Relaxed structures: RuFeP4

Films of RuFeP4 with (110) faces were cut to different thicknesses. Each has the bulk's composition, and bare surfaces. Indices refer to the conventional cell of the ordered crystal (P2/m). The in-plane lattice was held at the bulk's, and all atoms relaxed.

The (110) surface of RuFeP4 (P2/m), 4.9 Å film, relaxed in r2SCAN:
12
Lattice="5.7717 0.0021 0 0.0019 5.76 0 0 0 16.2916" pbc="T T F"
P 2.323 5.731 6.632
P 1.026 2.819 6.942
P 5.329 1.199 7.015
P 3.952 4.236 7.058
Ru 3.189 2.031 7.391
Fe 0.305 4.886 7.405
Fe 5.469 2.559 8.886
Ru 2.585 5.414 8.901
P 1.822 3.208 9.234
P 0.443 0.485 9.277
P 4.747 4.626 9.349
P 3.451 1.713 9.66

The (110) surface of RuFeP4 (P2/m), 4.9 Å film, relaxed in PBEsol:
12
Lattice="5.726 0.0002 0 -0.0001 5.7344 0 0 0 16.2916" pbc="T T F"
P 2.286 5.701 6.633
P 1.018 2.801 6.928
P 5.274 1.161 7.016
P 3.925 4.199 7.085
Ru 3.16 2.008 7.39
Fe 0.307 4.851 7.422
Fe 5.419 2.558 8.87
Ru 2.565 5.401 8.902
P 1.801 3.21 9.207
P 0.452 0.514 9.276
P 4.708 4.608 9.364
P 3.44 1.709 9.659

The (110) surface of RuFeP4 (P2/m), 4.9 Å film, relaxed in r2SCAN+rVV10:
12
Lattice="5.7598 0.002 0 0.0018 5.7509 0 0 0 16.2916" pbc="T T F"
P 2.317 5.721 6.631
P 1.024 2.814 6.939
P 5.317 1.194 7.013
P 3.945 4.228 7.06
Ru 3.182 2.026 7.392
Fe 0.306 4.876 7.408
Fe 5.456 2.556 8.884
Ru 2.58 5.406 8.9
P 1.817 3.205 9.232
P 0.443 0.487 9.279
P 4.738 4.619 9.352
P 3.445 1.711 9.661

The (110) surface of RuFeP4 (P2/m), 7.3 Å film, relaxed in r2SCAN:
18
Lattice="5.7717 0.0021 0 0.0019 5.76 0 0 0 18.7264" pbc="T T F"
P 3.786 3.787 6.583
P 5.105 0.774 6.661
Ru 2.987 1.649 6.929
Fe 5.75 4.505 7.036
P 0.762 2.412 7.237
P 2.157 5.209 7.159
P 3.671 2.352 8.964
P 5.063 5.162 8.965
Ru 2.886 0.163 9.363
Fe 0.001 3.042 9.363
P 0.71 0.924 9.762
P 2.103 3.733 9.762
P 5.011 3.673 11.49
P 3.617 0.876 11.568
Fe 0.023 1.58 11.691
Ru 2.787 4.437 11.797
P 1.987 2.298 12.144
P 0.668 5.311 12.065

The (110) surface of RuFeP4 (P2/m), 7.3 Å film, relaxed in PBEsol:
18
Lattice="5.726 0.0002 0 -0.0001 5.7344 0 0 0 18.7264" pbc="T T F"
P 3.77 3.738 6.623
P 5.06 0.733 6.698
Ru 2.961 1.615 6.943
Fe 5.721 4.453 7.064
P 2.13 5.167 7.177
P 0.768 2.382 7.273
P 3.656 2.337 8.973
P 5.013 5.128 8.976
Ru 2.863 0.161 9.363
Fe 0 3.028 9.363
P 0.713 0.929 9.75
P 2.069 3.719 9.753
P 3.595 0.89 11.549
P 4.958 3.674 11.454
Fe 0.004 1.603 11.662
Ru 2.764 4.441 11.783
P 0.666 5.323 12.029
P 1.956 2.318 12.103

The (110) surface of RuFeP4 (P2/m), 7.3 Å film, relaxed in r2SCAN+rVV10:
18
Lattice="5.7598 0.002 0 0.0018 5.7509 0 0 0 18.7264" pbc="T T F"
P 3.776 3.776 6.585
P 5.093 0.768 6.664
Ru 2.978 1.641 6.932
Fe 5.738 4.493 7.038
P 0.761 2.405 7.244
P 2.149 5.195 7.167
P 3.664 2.348 8.966
P 5.053 5.152 8.965
Ru 2.88 0.162 9.363
Fe 0.001 3.037 9.363
P 0.709 0.924 9.761
P 2.098 3.728 9.761
P 5.001 3.671 11.483
P 3.613 0.88 11.56
Fe 0.023 1.583 11.688
Ru 2.783 4.435 11.795
P 1.986 2.299 12.142
P 0.668 5.307 12.062

The (110) surface of RuFeP4 (P2/m), 9.7 Å film, relaxed in r2SCAN:
24
Lattice="5.7717 0.0021 0 0.0019 5.76 0 0 0 21.1612" pbc="T T F"
P 3.78 3.811 6.567
P 5.108 0.798 6.655
Ru 2.989 1.669 6.913
Fe 5.742 4.526 7.033
P 2.143 5.229 7.142
P 0.772 2.434 7.22
P 3.677 2.362 8.951
P 5.063 5.174 8.969
Ru 2.872 0.169 9.346
Fe 0.02 3.036 9.353
P 2.121 3.749 9.744
P 0.697 0.945 9.798
P 3.652 0.977 11.417
P 5.076 3.781 11.363
Fe 5.753 1.69 11.808
Ru 2.901 4.557 11.815
P 2.096 2.364 12.21
P 0.712 5.312 12.192
P 5.001 2.292 13.941
P 3.632 5.257 14.019
Fe 0.031 0.2 14.128
Ru 2.784 3.057 14.248
P 0.665 3.928 14.507
P 1.992 0.915 14.594

The (110) surface of RuFeP4 (P2/m), 9.7 Å film, relaxed in PBEsol:
24
Lattice="5.726 0.0002 0 -0.0001 5.7344 0 0 0 21.1612" pbc="T T F"
P 3.764 3.748 6.618
P 5.066 0.738 6.696
Ru 2.962 1.621 6.934
Fe 5.713 4.457 7.078
P 2.118 5.171 7.18
P 0.776 2.39 7.27
P 3.664 2.335 8.966
P 5.013 5.128 8.993
Ru 2.849 0.161 9.357
Fe 0.022 3.009 9.367
P 2.089 3.724 9.745
P 0.699 0.936 9.805
P 3.637 0.98 11.416
P 5.026 3.767 11.356
Fe 5.704 1.694 11.794
Ru 2.876 4.542 11.804
P 2.062 2.368 12.195
P 0.713 5.31 12.169
P 4.95 2.313 13.891
P 3.608 5.266 13.981
Fe 0.013 0.246 14.083
Ru 2.763 3.082 14.227
P 1.961 0.955 14.543
P 0.659 3.965 14.465

The (110) surface of RuFeP4 (P2/m), 9.7 Å film, relaxed in r2SCAN+rVV10:
24
Lattice="5.7598 0.002 0 0.0018 5.7509 0 0 0 21.1612" pbc="T T F"
P 3.769 3.796 6.571
P 5.095 0.788 6.661
Ru 2.979 1.657 6.917
Fe 5.73 4.511 7.043
P 0.768 2.424 7.228
P 2.135 5.212 7.151
P 3.669 2.355 8.953
P 5.053 5.163 8.974
Ru 2.866 0.168 9.35
Fe 0.019 3.028 9.356
P 2.115 3.74 9.744
P 0.696 0.943 9.801
P 3.646 0.978 11.417
P 5.065 3.775 11.36
Fe 5.742 1.69 11.805
Ru 2.895 4.551 11.811
P 2.092 2.364 12.208
P 0.709 5.306 12.188
P 4.993 2.294 13.934
P 3.628 5.257 14.011
Fe 0.031 0.208 14.119
Ru 2.782 3.062 14.244
P 0.666 3.93 14.501
P 1.992 0.922 14.59

The (110) surface of RuFeP4 (P2/m), 12.2 Å film, relaxed in r2SCAN:
30
Lattice="5.7717 0.0021 0 0.0019 5.76 0 0 0 23.5961" pbc="T T F"
P 3.778 3.822 6.548
P 5.103 0.81 6.651
Ru 2.987 1.678 6.901
Fe 5.74 4.534 7.017
P 2.143 5.237 7.128
P 0.771 2.442 7.212
P 3.672 2.374 8.939
P 5.067 5.187 8.955
Ru 2.875 0.179 9.331
Fe 0.019 3.05 9.349
P 2.11 3.759 9.725
P 0.708 0.954 9.783
P 3.658 0.987 11.401
P 5.074 3.793 11.368
Fe 0 1.682 11.798
Ru 2.887 4.563 11.798
P 2.115 2.38 12.195
P 0.701 5.334 12.228
P 5.065 2.413 13.813
P 3.664 5.368 13.871
Fe 5.753 0.317 14.247
Ru 2.897 3.188 14.265
P 0.707 3.94 14.641
P 2.1 0.993 14.657
P 5.002 0.925 16.384
P 3.631 3.89 16.468
Fe 0.034 4.592 16.579
Ru 2.785 1.688 16.695
P 0.669 2.557 16.945
P 1.997 5.305 17.048

The (110) surface of RuFeP4 (P2/m), 12.2 Å film, relaxed in PBEsol:
30
Lattice="5.726 0.0002 0 -0.0001 5.7344 0 0 0 23.5961" pbc="T T F"
P 3.761 3.742 6.616
P 5.062 0.728 6.698
Ru 2.958 1.617 6.932
Fe 5.709 4.446 7.078
P 2.115 5.162 7.185
P 0.771 2.383 7.274
P 3.659 2.333 8.967
P 5.018 5.129 8.991
Ru 2.852 0.157 9.353
Fe 0.02 3.01 9.378
P 2.08 3.721 9.742
P 0.711 0.933 9.804
P 3.644 0.981 11.408
P 5.024 3.766 11.371
Fe 0 1.675 11.798
Ru 2.863 4.542 11.798
P 2.082 2.369 12.188
P 0.701 5.318 12.225
P 5.015 2.416 13.792
P 3.645 5.364 13.854
Fe 5.706 0.34 14.218
Ru 2.873 3.193 14.243
P 2.067 1.017 14.629
P 0.707 3.955 14.605
P 4.955 0.967 16.322
P 3.611 3.922 16.411
Fe 0.016 4.638 16.518
Ru 2.767 1.733 16.664
P 0.663 2.621 16.898
P 1.965 5.343 16.98

The (110) surface of RuFeP4 (P2/m), 12.2 Å film, relaxed in r2SCAN+rVV10:
30
Lattice="5.7598 0.002 0 0.0018 5.7509 0 0 0 23.5961" pbc="T T F"
P 3.77 3.804 6.556
P 5.093 0.794 6.657
Ru 2.979 1.665 6.907
Fe 5.73 4.515 7.03
P 2.137 5.217 7.141
P 0.768 2.43 7.224
P 3.666 2.365 8.944
P 5.057 5.173 8.963
Ru 2.869 0.175 9.337
Fe 0.019 3.04 9.356
P 2.105 3.748 9.73
P 0.707 0.95 9.789
P 3.652 0.986 11.402
P 5.063 3.785 11.368
Fe 0 1.68 11.798
Ru 2.881 4.556 11.798
P 2.109 2.376 12.194
P 0.699 5.327 12.228
P 5.054 2.412 13.807
P 3.657 5.364 13.867
Fe 5.741 0.321 14.24
Ru 2.892 3.187 14.259
P 0.705 3.939 14.633
P 2.095 0.997 14.652
P 4.993 0.932 16.372
P 3.626 3.895 16.455
Fe 0.032 4.597 16.566
Ru 2.782 1.697 16.689
P 0.667 2.567 16.939
P 1.992 5.309 17.04
